SrCaAg2Ni2Si4 (C222)

This crystal was built from SrAgCuSi2 (I-4m2) by replacing 50% of the Sr by Ca in an ordered pattern, then replacing Cu by Ni.

r2SCAN: meta-GGA DFT (our DFT code), gave the structure
HSE06: hybrid DFT (our DFT code), relaxed for itself
PBEsol: plane-wave DFT (our DFT code), relaxed for itself

Computing times, on virtual CPUs of a shared AMD EPYC server
Method | k-points | One run
r2SCAN (our DFT code) | 6×6×5 | 92 s on 1 CPU
PBEsol (our DFT code) | 6×6×5 | 60 s on 1 CPU
r2SCAN (our DFT code, second run) | 6×6×5 | 59 s on 1 CPU
mBEEF (VASP) | 6×6×5 | not given
HSE06 (our DFT code) | 6×6×5 | 2.1 min on 6 CPUs
One run is the wall time to compute the 10-atom cell from scratch, at fixed geometry with those k-points, plus any analysis of its bands, orbitals and charges, which differs between methods.

The properties listed below are for a state with no moment on Ni. HSE06 tends to make a metal's bands too wide and its moments too large, so a GGA is often nearer to measurement. The density of states is a broadened average over interpolated bands, and can be 20% or more from the value at the Fermi level itself.

The crystal is orthorhombic (C222). Its primitive cell in JSON:
{"lattice_angstrom": [[-2.1011, -2.1011, -4.9671], [2.1011, 2.1011, -4.9671], [4.2227, -4.2227, 0.0]], "species": ["Si", "Si", "Si", "Si", "Ni", "Ni", "Ca", "Sr", "Ag", "Ag"], "fractional": [[0.1216, 0.1216, 0.5], [0.6206, 0.6206, 0.0], [0.3794, 0.3794, 0.0], [0.8784, 0.8784, 0.5], [0.0, 0.5, 0.7537], [0.5, 0.0, 0.2463], [0.0, 0.0, 0.0], [0.5, 0.5, 0.5], [0.5, 0.0, 0.7531], [0.0, 0.5, 0.2469]]}

Property | r2SCAN | HSE06 | PBEsol
Formation energy (eV/atom) | −0.349 | −0.304 | −0.411
Volume per atom (Å³) | 17.63 | 17.68 | 17.22
Bulk modulus (GPa) | n/a | n/a | 101
Density of states at E_F (states/eV per atom) | 0.49 | 0.35 | 0.53
Shear modulus (GPa) | n/a | n/a | 48
Debye temperature from elasticity (K) | n/a | n/a | 378

It has no band gap in r2SCAN. It has none in HSE06 either.

At 0 K, r2SCAN finds no imaginary vibration at the zone centre.